Relaxed structures: NbN

One point defect at a time was put into strained NbN: N vacancy; Nb vacancy. The perfect cell has 32 atoms. Its lattice was held, and the atoms relaxed.

NbN (Amm2), under -0.75% of biaxial strain in the (11-20) plane, relaxed in PBE (VASP):
{"group": "Amm2", "cell": {"a": 2.859, "b": 2.973, "c": 5.088}, "sites": [["N", "2a", 0, 0, 0.667], ["Nb", "2b", 0.5, 0, 0.333]]}

A neutral N vacancy in NbN (Amm2), under -0.75% of biaxial strain in the (11-20) plane, 32-atom cell, relaxed in PBE (VASP):
{"group": "Fmm2", "cell": {"a": 11.438, "b": 11.89, "c": 10.176}, "sites": [["N", "4a", 0, 0, 0.5414], ["N", "8b", 0.25, 0.25, 0.0411], ["N", "8c", 0, 0.1243, 0.7928], ["N", "8c", 0, 0.1247, 0.2905], ["N", "8c", 0, 0.2495, 0.0417], ["N", "8d", 0.2493, 0, 0.5417], ["N", "16e", 0.2499, 0.1254, 0.2913], ["Nb", "8d", 0.125, 0, 0.7094], ["Nb", "8d", 0.1257, 0, 0.2082], ["Nb", "16e", 0.1246, 0.2497, 0.2083], ["Nb", "16e", 0.1248, 0.1248, 0.4585], ["Nb", "16e", 0.1262, 0.1256, 0.9584]]}

A neutral Nb vacancy in NbN (Amm2), under -0.75% of biaxial strain in the (11-20) plane, 32-atom cell, relaxed in PBE (VASP):
{"group": "Fmm2", "cell": {"a": 11.438, "b": 11.89, "c": 10.176}, "sites": [["N", "8d", 0.1254, 0, 0.4171], ["N", "8d", 0.1279, 0, 0.9047], ["N", "16e", 0.123, 0.2496, 0.9176], ["N", "16e", 0.1252, 0.1241, 0.665], ["N", "16e", 0.1282, 0.133, 0.1721], ["Nb", "4a", 0, 0, 0.5829], ["Nb", "8b", 0.25, 0.25, 0.0861], ["Nb", "8c", 0, 0.1218, 0.8343], ["Nb", "8c", 0, 0.1262, 0.3309], ["Nb", "8c", 0, 0.248, 0.0863], ["Nb", "8d", 0.2372, 0, 0.0827], ["Nb", "16e", 0.25, 0.1253, 0.8327]]}
